Relaxed structures: Mg3N2

A uniaxial stress strained Mg3N2 along [0001]. Positive strain is tensile. The atoms and the rest of the lattice relaxed, so that the only stress is the imposed one.

Mg3N2 (R-3c), -1% uniaxial strain along [0001], relaxed in r2SCAN (VASP):
{"group": "R-3c", "cell": {"a": 5.388, "c": 14.109}, "sites": [["Mg", "18e", 0, 0.2984, 0.25], ["N", "12c", 0, 0, 0.1444]]}

Mg3N2 (R-3c), -1% uniaxial strain along [0001], relaxed in PBEsol (VASP):
{"group": "R-3c", "cell": {"a": 5.4, "c": 14.163}, "sites": [["Mg", "18e", 0, 0.2995, 0.25], ["N", "12c", 0, 0, 0.1449]]}

Mg3N2 (R-3c), -0.5% uniaxial strain along [0001], relaxed in r2SCAN (VASP):
{"group": "R-3c", "cell": {"a": 5.383, "c": 14.18}, "sites": [["Mg", "18e", 0, 0.2986, 0.25], ["N", "12c", 0, 0, 0.1447]]}

Mg3N2 (R-3c), -0.5% uniaxial strain along [0001], relaxed in PBEsol (VASP):
{"group": "R-3c", "cell": {"a": 5.395, "c": 14.234}, "sites": [["Mg", "18e", 0, 0.2997, 0.75], ["N", "12c", 0, 0, 0.1452]]}

Mg3N2 (R-3c), +0.5% uniaxial strain along [0001], relaxed in r2SCAN (VASP):
{"group": "R-3c", "cell": {"a": 5.373, "c": 14.323}, "sites": [["Mg", "18e", 0, 0.2989, 0.25], ["N", "12c", 0, 0, 0.1452]]}

Mg3N2 (R-3c), +0.5% uniaxial strain along [0001], relaxed in PBEsol (VASP):
{"group": "R-3c", "cell": {"a": 5.384, "c": 14.377}, "sites": [["Mg", "18e", 0, 0.3001, 0.25], ["N", "12c", 0, 0, 0.1457]]}

Mg3N2 (R-3c), +1% uniaxial strain along [0001], relaxed in r2SCAN (VASP):
{"group": "R-3c", "cell": {"a": 5.369, "c": 14.394}, "sites": [["Mg", "18e", 0, 0.2991, 0.25], ["N", "12c", 0, 0, 0.1455]]}

Mg3N2 (R-3c), +1% uniaxial strain along [0001], relaxed in PBEsol (VASP):
{"group": "R-3c", "cell": {"a": 5.379, "c": 14.449}, "sites": [["Mg", "18e", 0, 0.3003, 0.75], ["N", "12c", 0, 0, 0.146]]}

Mg3N2 (R-3c), +1% uniaxial strain along [0001], other dimensions held, relaxed in r2SCAN (VASP):
{"group": "R-3c", "cell": {"a": 5.378, "c": 14.394}, "sites": [["Mg", "18e", 0, 0.299, 0.75], ["N", "12c", 0, 0, 0.1454]]}

Mg3N2 (R-3c), +1% uniaxial strain along [0001], other dimensions held, relaxed in PBEsol (VASP):
{"group": "R-3c", "cell": {"a": 5.39, "c": 14.449}, "sites": [["Mg", "18e", 0, 0.3002, 0.75], ["N", "12c", 0, 0, 0.146]]}
